Relaxed structures: Si4GeC3

One point defect at a time was put into Si4GeC3: Si-on-Ge antisite; Ge interstitial; Si interstitial. The perfect cell has 32 atoms. Its lattice was held, and the atoms relaxed.

A neutral Si-on-Ge antisite in Si4GeC3 (P-43m), 32-atom cell, relaxed in PBE (GPAW):
{"group": "I-43m", "cell": {"a": 9.392}, "sites": [["C", "24g", 0.0002, 0.2496, 0.2496], ["Ge", "6b", 0, 0, 0.5], ["Si", "2a", 0, 0, 0], ["Si", "8c", 0.1349, 0.1349, 0.8651], ["Si", "24g", 0.1365, 0.3632, 0.6368]]}

A neutral Ge interstitial in Si4GeC3 (P-43m), 32-atom cell, relaxed in PBE (GPAW):
33
Lattice="4.6962 -4.6962 4.6962 -4.6962 -4.6962 4.6962 -4.6962 -4.6962 -4.6962" pbc="T T T"
Si -5.903 -6.114 -1.327
Si -3.214 -3.425 -1.327
Ge -2.452 -6.876 -0.246
Ge -4.472 -4.856 -0.134
Si -5.949 -8.016 1.151
Si -1.312 -3.379 1.151
Si -1.041 -8.287 1.687
C -2.32 -7.007 1.733
Si -3.606 -5.722 1.777
C -6.989 -9.316 2.117
C -0.012 -2.339 2.117
C -2.25 -9.608 2.402
C 0.28 -7.078 2.402
C -4.922 -6.964 2.416
C -2.364 -4.406 2.416
Si -5.736 -10.431 2.989
Si 1.104 -3.592 2.989
Si -3.328 -8.05 3.197
Si -1.277 -6 3.197
Si -3.42 -12.606 3.387
Si 3.278 -5.908 3.387
Ge -4.808 -13.912 4.565
C -2.311 -11.701 4.637
Ge -4.632 -9.336 4.584
C -2.294 -7.034 4.58
C 2.373 -7.016 4.637
Ge 0.009 -4.696 4.584
Si -1.198 -8.129 5.81
Si -3.409 -5.918 5.788
Si -3.373 -10.703 5.857
Si 1.376 -5.954 5.857
C -2.324 -9.402 6.83
C 0.075 -7.004 6.83

A neutral Si interstitial in Si4GeC3 (P-43m), 32-atom cell, relaxed in PBE (GPAW):
33
Lattice="4.6962 -4.6962 4.6962 -4.6962 -4.6962 4.6962 -4.6962 -4.6962 -4.6962" pbc="T T T"
C -2.28 -7.146 0.107
Ge -9.093 -9.304 0.164
Si -5.731 -7.689 1.014
Si -3.304 -5.877 1.21
Si -1.332 -3.429 1.2
Si -3.335 -10.636 1.299
Si -1.194 -8.093 1.334
Si -7.143 -9.154 1.998
C -6.789 -10.935 2.087
C -2.269 -9.374 2.243
C -4.585 -6.855 2.268
C 0.014 -6.855 2.295
C -2.269 -4.682 2.283
C -0.116 -2.471 2.297
Si -3.413 -8.146 3.157
Si -1.196 -10.552 3.294
Si -1.301 -5.926 3.347
Si -5.836 -5.844 3.414
Si -3.156 -3.417 3.409
Si 1.33 -3.416 3.404
Si -5.752 -11.097 3.539
Si 1.201 -7.776 3.49
C -2.386 -7.179 4.356
Ge -4.771 -9.324 4.488
C -2.245 -11.518 4.56
Ge 0.04 -9.264 4.669
C 2.429 -6.879 4.676
Ge 0.005 -4.707 4.706
Si -3.539 -6.53 5.743
Si -3.367 -10.511 5.88
Si -1.23 -7.862 5.97
C -2.243 -9.289 7.013
C 0.325 -7.159 7.097
